Relaxed structures: BaSnO3

In BaSnO3, a fraction x of the Sn atoms was replaced by Zr. Every composition used one cell of 10 atoms with 2 of these sites, and the atoms and the lattice relaxed.

Ba2ZrSnO6 (R-3), relaxed in PBEsol (our DFT code):
{"group": "R-3", "cell": {"a": 5.866, "c": 14.369}, "sites": [["Ba", "6c", 0, 0, 0.25], ["O", "18f", 0.001, 0.4963, 0.2498], ["Sn", "3b", 0, 0, 0.5], ["Zr", "3a", 0, 0, 0]]}

Ba2ZrSnO6 (started in R-3), relaxed in LDA (GPAW):
{"group": "Fm-3m", "cell": {"a": 8.217}, "sites": [["Ba", "8c", 0.25, 0.25, 0.25], ["O", "24e", 0, 0, 0.2508], ["Sn", "4b", 0, 0, 0.5], ["Zr", "4a", 0, 0, 0]]}

Ba2ZrSnO6 (started in R-3), relaxed in r2SCAN (our DFT code):
{"group": "Fm-3m", "cell": {"a": 8.331}, "sites": [["Ba", "8c", 0.25, 0.25, 0.25], ["O", "24e", 0, 0, 0.2514], ["Sn", "4b", 0, 0, 0.5], ["Zr", "4a", 0, 0, 0]]}

Ba2ZrSnO6 (R-3), relaxed in MS-PBEl (VASP):
{"group": "R-3", "cell": {"a": 5.927, "c": 14.519}, "sites": [["Ba", "6c", 0, 0, 0.25], ["O", "18f", 0.0012, 0.5009, 0.2497], ["Sn", "3b", 0, 0, 0.5], ["Zr", "3a", 0, 0, 0]]}

Ba2ZrSnO6 (started in R-3), relaxed in HSE06 (our DFT code):
{"group": "Fm-3m", "cell": {"a": 8.308}, "sites": [["Ba", "8c", 0.25, 0.25, 0.25], ["O", "24e", 0, 0, 0.2513], ["Sn", "4b", 0, 0, 0.5], ["Zr", "4a", 0, 0, 0]]}

BaZrO3 (R-3c), relaxed in MS-PBEl (VASP):
{"group": "R-3c", "cell": {"a": 5.976, "c": 14.632}, "sites": [["Ba", "6a", 0, 0, 0.25], ["O", "18e", 0, 0.4867, 0.25], ["Zr", "6b", 0, 0, 0]]}
